WMoGa (I4mm)

WMoGa was derived from TaMoGa (I4mm) by replacing Ta by W.

Method
We optimised the atoms and lattice with plane-wave r2SCAN in our DFT code, keeping the symmetry. For comparison we relaxed it with PBEsol (our DFT code).

Computing times, on virtual CPUs of a shared AMD EPYC server
Method | k-points | One run
r2SCAN (our DFT code) | 11×11×11 | 38 s on 1 CPU
PBEsol (our DFT code) | 11×11×11 | 26 s on 1 CPU
rSCAN (GPAW) | 11×11×11 | not given
HSE06 (our DFT code) | 9×9×9 | 81 s on 2 CPUs
HSE12s+SOC (our DFT code) | 9×9×9 | 2.2 min on 8 CPUs
One run is the wall time to compute the 3-atom cell from scratch, at fixed geometry with those k-points, plus any analysis of its bands, orbitals and charges, which differs between methods.

The plasma energy is the unscreened one, from the bands' slopes on the Fermi surface, which was sampled on a fine grid of its own, and not on the k-mesh. It is not the plasmon's energy, which is shifted by transitions between bands. Among metals that have been measured, Drude fits to optical data mostly come within 10% of such values for simple and noble metals. They are up to about 40% lower for transition metals and their compounds, and lower still for strongly correlated ones. The mean over directions is a root mean square. Spin-orbit coupling can matter with W: in tests on metals with 5d elements, it lowered the plasma energy by 5% typically and 17% at most. The resistivity is only the part that phonons cause in a perfect, ordered crystal, by the Boltzmann equation with harmonic phonons and no thermal expansion. In tests, half of 74 compounds measured 1.1 to 2 times r2SCAN's value, or 1.2 to 2.1 times PBEsol's, in part from their defects. A quarter measured more, carbides often several times as much, and a few about a third less than was computed. Spin-orbit coupling is left out, and can matter with W: in tests with Ta, W, Re, Ir and Pt, leaving it out put the resistivity 4 to 36% low. With a mean free path under about 3 nm a real metal's resistivity begins to saturate. That is left out, and may be why PBEsol puts titanium's and vanadium's about 25% high. Vanadium's is 60% high in r2SCAN, which makes its coupling too strong. The mean over directions is the inverse of the mean conductivity, and is near a polycrystal's value.

Properties
Property | Method and value
Formation energy (eV/atom) | r2SCAN gives 0.032, PBEsol gives 0.012
Volume per atom (Å³) | r2SCAN gives 15.34, PBEsol gives 15.12
Resistivity from phonons at 300 K (mean over directions), in μΩ cm | PBEsol gives 60.0
Drude plasma energy (mean over directions), in eV | r2SCAN gives 5.27, PBEsol gives 4.99

It has no band gap in r2SCAN, and the states at the Fermi level are mainly Mo d and W d. It has none in HSE06 or HSE12s+SOC either.

Stability
At 0 K, r2SCAN finds no imaginary vibration in a supercell of 192 atoms. In r2SCAN it is unstable against its elements.

Structure
The crystal is tetragonal, I4mm (No. 107), with a = 3.259 Å, c = 8.667 Å. Its sites are Ga 2a (0, 0, 0.328); Mo 2a (0, 0, 0.656); W 2a (0, 0, 0.001).